Tetragonal YSc2GaC from first principles

This crystal was derived from YSc2GaN (P4/mmm) by replacing N by C.

We optimised the atoms and lattice with plane-wave r2SCAN in our DFT code, keeping the symmetry. For comparison we relaxed it with PBEsol (our DFT code), the machine-learned potential SevenNet-l3i5 and AM05 (VASP).

Computing times, on virtual CPUs of a shared AMD EPYC server
Method | k-points | One run
r2SCAN (our DFT code) | 8×8×8 | 28 s on 1 CPU
r2SCAN (VASP) | 8×8×8 | not given
PBEsol (our DFT code) | 8×8×8 | 20 s on 1 CPU
AM05 (VASP) | 8×8×8 | not given
r2SCAN+rVV10 (VASP) | 8×8×8 | not given
HSE06 (our DFT code) | 7×7×7 | 26 s on 4 CPUs
SevenNet-l3i5 | n/a | under 1 s on 1 CPU
One run is the wall time to compute the 5-atom cell from scratch, at fixed geometry with those k-points, plus any analysis of its bands, orbitals and charges, which differs between methods.

The formation energy's elemental references include diamond-cubic C. The density of states is a broadened average over interpolated bands, and can be 20% or more from the value at the Fermi level itself.

data_YSc2GaC
_symmetry_space_group_name_H-M 'P4/mmm'
_symmetry_Int_Tables_number 123
_cell_length_a 4.507
_cell_length_b 4.507
_cell_length_c 4.807
_cell_angle_alpha 90
_cell_angle_beta 90
_cell_angle_gamma 90
loop_
_atom_site_label
_atom_site_fract_x
_atom_site_fract_y
_atom_site_fract_z
C1 0 0 0.5
Sc1 0 0.5 0.5
Ga1 0.5 0.5 0
Y1 0 0 0

Property | r2SCAN | PBEsol | SevenNet-l3i5 | AM05
Formation energy (eV/atom) | −0.748 | −0.631 | −0.628 | −0.599
Volume per atom (Å³) | 19.53 | 19.02 | 19.67 | 19.08
Bulk modulus (GPa) | n/a | 99 | 88 | n/a
Density of states at E_F (states/eV per atom) | 0.15 | 0.26 | n/a | 0.26
Shear modulus (GPa) | n/a | 80 | 52 | n/a
Debye temperature from elasticity (K) | n/a | 514 | 420 | n/a
Highest phonon at Γ (cm⁻¹) | n/a | 461 | 439 | n/a

It has no band gap in r2SCAN, and the states at the Fermi level are mainly Sc d. It has none in HSE06 either.

At 0 K, PBEsol finds an imaginary vibration in a supercell of 1080 atoms, which may only come from too few k-points.